Relaxed structures: ZnS2

Films of ZnS2 with (001) faces were cut to different thicknesses. Each has the bulk's composition, and bare surfaces. The in-plane lattice was held at the bulk's, and all atoms relaxed.

ZnS2 (Pa-3), relaxed in PBE (VASP):
{"group": "Pa-3", "cell": {"a": 5.997}, "sites": [["S", "8c", 0.1001, 0.6001, 0.8999], ["Zn", "4a", 0, 0, 0]]}

The (001) surface of ZnS2 (Pa-3), 6.0 Å film, relaxed in PBE (VASP):
12
Lattice="5.9969 0 0 0 5.9969 0 0 0 17.2049" pbc="T T F"
S 5.39 2.319 6.412
S 3.605 5.317 6.412
Zn 5.706 0.067 7.395
Zn 3.29 3.066 7.395
S 2.361 0.612 7.503
S 0.638 3.611 7.503
S 5.359 0.612 9.702
S 3.636 3.611 9.702
Zn 2.707 0.067 9.81
Zn 0.291 3.066 9.81
S 2.391 2.319 10.793
S 0.607 5.317 10.793

The (001) surface of ZnS2 (Pa-3), 9.0 Å film, relaxed in PBE (VASP):
18
Lattice="5.9969 0 0 0 5.9969 0 0 0 20.2054" pbc="T T F"
S 5.409 2.286 6.399
S 3.587 5.284 6.399
Zn 3.21 2.965 7.259
Zn 5.786 5.964 7.259
S 2.402 0.548 7.585
S 0.597 3.546 7.585
S 5.369 0.609 9.54
S 3.626 3.608 9.54
Zn 2.998 0 10.103
Zn 0 2.998 10.103
S 2.371 2.389 10.665
S 0.627 5.388 10.665
S 5.4 2.451 12.62
S 3.595 5.449 12.62
Zn 0.211 0.033 12.947
Zn 2.787 3.031 12.947
S 2.41 0.713 13.807
S 0.588 3.711 13.807

The (001) surface of ZnS2 (Pa-3), 12.0 Å film, relaxed in PBE (VASP):
24
Lattice="5.9969 0 0 0 5.9969 0 0 0 23.2058" pbc="T T F"
S 5.404 2.306 6.367
S 3.591 5.304 6.367
Zn 5.754 0.002 7.272
Zn 3.241 3.001 7.272
S 2.383 0.578 7.52
S 0.615 3.576 7.52
S 5.367 0.634 9.541
S 3.628 3.632 9.541
Zn 2.883 0.065 9.926
Zn 0.115 3.063 9.926
S 2.405 2.412 10.702
S 0.593 5.41 10.702
S 5.403 2.412 12.504
S 3.592 5.41 12.504
Zn 5.882 0.065 13.28
Zn 3.114 3.063 13.28
S 2.369 0.634 13.665
S 0.63 3.632 13.665
S 5.382 0.578 15.686
S 3.614 3.576 15.686
Zn 2.756 0.002 15.934
Zn 0.243 3.001 15.934
S 2.405 2.306 16.839
S 0.593 5.304 16.839
